Relaxed structures: VNi2

Shear strain was applied to VNi2 between [010] and [100]. The strain is the decrease of the right angle between them, in hundredths of a radian. Only the atoms relaxed in the strained cells.

VNi2 (Immm), relaxed in WC (SIESTA):
{"group": "Immm", "cell": {"a": 2.504, "b": 3.517, "c": 7.508}, "sites": [["Ni", "4i", 0, 0, 0.3321], ["V", "2a", 0, 0, 0]]}

VNi2 (Immm), +1.5% shear strain between [010] and [100], relaxed in r2SCAN (our DFT code):
{"group": "C2/m", "cell": {"a": 4.297, "b": 7.537, "c": 2.503, "beta": 124.75}, "sites": [["Ni", "4g", 0, 0.3319, 0], ["V", "2a", 0, 0, 0]]}

VNi2 (Immm), +1.5% shear strain between [010] and [100], relaxed in PBEsol (VASP):
{"group": "C2/m", "cell": {"a": 4.284, "b": 7.505, "c": 2.497, "beta": 124.79}, "sites": [["Ni", "4g", 0, 0.3321, 0], ["V", "2a", 0, 0, 0]]}

VNi2 (Immm), +1.5% shear strain between [010] and [100], relaxed in LDA (our DFT code):
{"group": "C2/m", "cell": {"a": 4.246, "b": 7.42, "c": 2.462, "beta": 124.58}, "sites": [["Ni", "4g", 0, 0.3319, 0], ["V", "2a", 0, 0, 0]]}

VNi2 (Immm), +1.5% shear strain between [010] and [100], relaxed in r2SCAN+rVV10 (our DFT code):
{"group": "C2/m", "cell": {"a": 4.286, "b": 7.513, "c": 2.494, "beta": 124.72}, "sites": [["Ni", "4g", 0, 0.3318, 0], ["V", "2a", 0, 0, 0]]}

VNi2 (Immm), +1.5% shear strain between [010] and [100], relaxed in HSE06 (our DFT code):
{"group": "C2/m", "cell": {"a": 4.289, "b": 7.52, "c": 2.486, "beta": 124.56}, "sites": [["Ni", "4g", 0, 0.3323, 0], ["V", "2a", 0, 0, 0]]}

VNi2 (Immm), +1.5% shear strain between [010] and [100], relaxed in WC (SIESTA):
{"group": "C2/m", "cell": {"a": 4.287, "b": 7.507, "c": 2.504, "beta": 124.87}, "sites": [["Ni", "4g", 0, 0.3321, 0], ["V", "2a", 0, 0, 0]]}

VNi2 (Immm), +3% shear strain between [010] and [100], relaxed in r2SCAN (our DFT code):
{"group": "C2/m", "cell": {"a": 4.267, "b": 7.537, "c": 2.503, "beta": 124.18}, "sites": [["Ni", "4g", 0, 0.3319, 0], ["V", "2a", 0, 0, 0]]}

VNi2 (Immm), +3% shear strain between [010] and [100], relaxed in PBEsol (VASP):
{"group": "C2/m", "cell": {"a": 4.253, "b": 7.505, "c": 2.497, "beta": 124.22}, "sites": [["Ni", "4g", 0, 0.3321, 0], ["V", "2a", 0, 0, 0]]}

VNi2 (Immm), +3% shear strain between [010] and [100], relaxed in LDA (our DFT code):
{"group": "C2/m", "cell": {"a": 4.216, "b": 7.42, "c": 2.462, "beta": 124.0}, "sites": [["Ni", "4g", 0, 0.332, 0], ["V", "2a", 0, 0, 0]]}

VNi2 (Immm), +3% shear strain between [010] and [100], relaxed in r2SCAN+rVV10 (our DFT code):
{"group": "C2/m", "cell": {"a": 4.255, "b": 7.513, "c": 2.494, "beta": 124.14}, "sites": [["Ni", "4g", 0, 0.3318, 0], ["V", "2a", 0, 0, 0]]}

VNi2 (Immm), +3% shear strain between [010] and [100], relaxed in HSE06 (our DFT code):
{"group": "C2/m", "cell": {"a": 4.258, "b": 7.52, "c": 2.486, "beta": 123.98}, "sites": [["Ni", "4g", 0, 0.3323, 0], ["V", "2a", 0, 0, 0]]}

VNi2 (Immm), +3% shear strain between [010] and [100], relaxed in WC (SIESTA):
{"group": "C2/m", "cell": {"a": 4.257, "b": 7.507, "c": 2.504, "beta": 124.3}, "sites": [["Ni", "4g", 0, 0.3322, 0], ["V", "2a", 0, 0, 0]]}

VNi2 (Immm), +4.5% shear strain between [010] and [100], relaxed in r2SCAN (our DFT code):
{"group": "C2/m", "cell": {"a": 4.236, "b": 7.537, "c": 2.503, "beta": 123.6}, "sites": [["Ni", "4g", 0, 0.3319, 0], ["V", "2a", 0, 0, 0]]}

VNi2 (Immm), +4.5% shear strain between [010] and [100], relaxed in PBEsol (VASP):
{"group": "C2/m", "cell": {"a": 4.223, "b": 7.505, "c": 2.498, "beta": 123.64}, "sites": [["Ni", "4g", 0, 0.3322, 0], ["V", "2a", 0, 0, 0]]}

VNi2 (Immm), +4.5% shear strain between [010] and [100], relaxed in LDA (our DFT code):
{"group": "C2/m", "cell": {"a": 4.186, "b": 7.42, "c": 2.463, "beta": 123.42}, "sites": [["Ni", "4g", 0, 0.332, 0], ["V", "2a", 0, 0, 0]]}

VNi2 (Immm), +4.5% shear strain between [010] and [100], relaxed in r2SCAN+rVV10 (our DFT code):
{"group": "C2/m", "cell": {"a": 4.225, "b": 7.513, "c": 2.494, "beta": 123.57}, "sites": [["Ni", "4g", 0, 0.3319, 0], ["V", "2a", 0, 0, 0]]}

VNi2 (Immm), +4.5% shear strain between [010] and [100], relaxed in HSE06 (our DFT code):
{"group": "C2/m", "cell": {"a": 4.228, "b": 7.52, "c": 2.486, "beta": 123.4}, "sites": [["Ni", "4g", 0, 0.3323, 0], ["V", "2a", 0, 0, 0]]}

VNi2 (Immm), +4.5% shear strain between [010] and [100], relaxed in WC (SIESTA):
{"group": "C2/m", "cell": {"a": 4.226, "b": 7.507, "c": 2.505, "beta": 123.73}, "sites": [["Ni", "4g", 0, 0.3322, 0], ["V", "2a", 0, 0, 0]]}
